Computed properties of Zn2PdAl (F-43m)

Zn2PdAl was built from Li2PdAl (F-43m) by replacing Li by Zn.

VASP relaxed the cell in PBEsol, with PBE PAW potentials (Al, Zn, Pd), a 520 eV cutoff, Gaussian smearing of 0.1 eV. A copy was also relaxed with the machine-learned potential PET-MAD-S 1.6.

Computing times, on virtual CPUs of a shared server
Method | k-points | One run
PBEsol (VASP) | 11×11×11 | 25 s on 1 CPU
r2SCAN (VASP) | 11×11×11 | 2.4 min on 1 CPU
PET-MAD-S 1.6 | n/a | under 1 s on 1 CPU
One run is the wall time to compute the 4-atom cell from scratch, at fixed geometry with those k-points, plus any analysis of its bands, orbitals and charges, which differs between methods.

A machine-learned potential finds that this structure, once disturbed, distorts and gains at least 74 meV per atom. The plasma energy is the unscreened one, from the bands' slopes on the Fermi surface, which was sampled on a fine grid of its own, and not on the k-mesh. It is not the plasmon's energy, which is shifted by transitions between bands. Among metals that have been measured, Drude fits to optical data mostly come within 10% of such values for simple and noble metals. They are up to about 40% lower for transition metals and their compounds, and lower still for strongly correlated ones. The product ρλ of resistivity and mean free path follows from the Fermi surface alone, which was sampled on a fine grid of its own, and not on the k-mesh. It assumes one mean free path λ for all electrons, and gives neither ρ nor λ by itself. The smaller it is, the less resistivity a thin film's or wire's surfaces add. As a guide to real films it is rough: among metals that have been measured, fits to resistivity against thickness match it for some, and are larger for most, at times tenfold.

data_Zn2PdAl
_symmetry_space_group_name_H-M 'F-43m'
_symmetry_Int_Tables_number 216
_cell_length_a 6.083
_cell_length_b 6.083
_cell_length_c 6.083
_cell_angle_alpha 90
_cell_angle_beta 90
_cell_angle_gamma 90
loop_
_atom_site_label
_atom_site_fract_x
_atom_site_fract_y
_atom_site_fract_z
Zn1 0.25 0.25 0.25
Zn2 0 0 0.5
Al1 0 0 0
Pd1 0.25 0.25 0.75

Property | Method and value
Formation energy (eV/atom) | PBEsol gives −0.342, PET-MAD-S 1.6 gives −0.341
Volume per atom (Å³) | PBEsol gives 14.07, PET-MAD-S 1.6 gives 14.16
Drude plasma energy (mean over directions), in eV | PBEsol gives 7.79
Resistivity times mean free path, ρλ (mean over directions), in 10⁻¹⁶ Ω m² | PBEsol gives 10.2

It has no band gap in PBEsol. Local-orbital vdW-DF in the program SIESTA disagrees on the volume per atom, giving 15.36 Å³.

At 0 K, PBEsol finds it unstable against strain.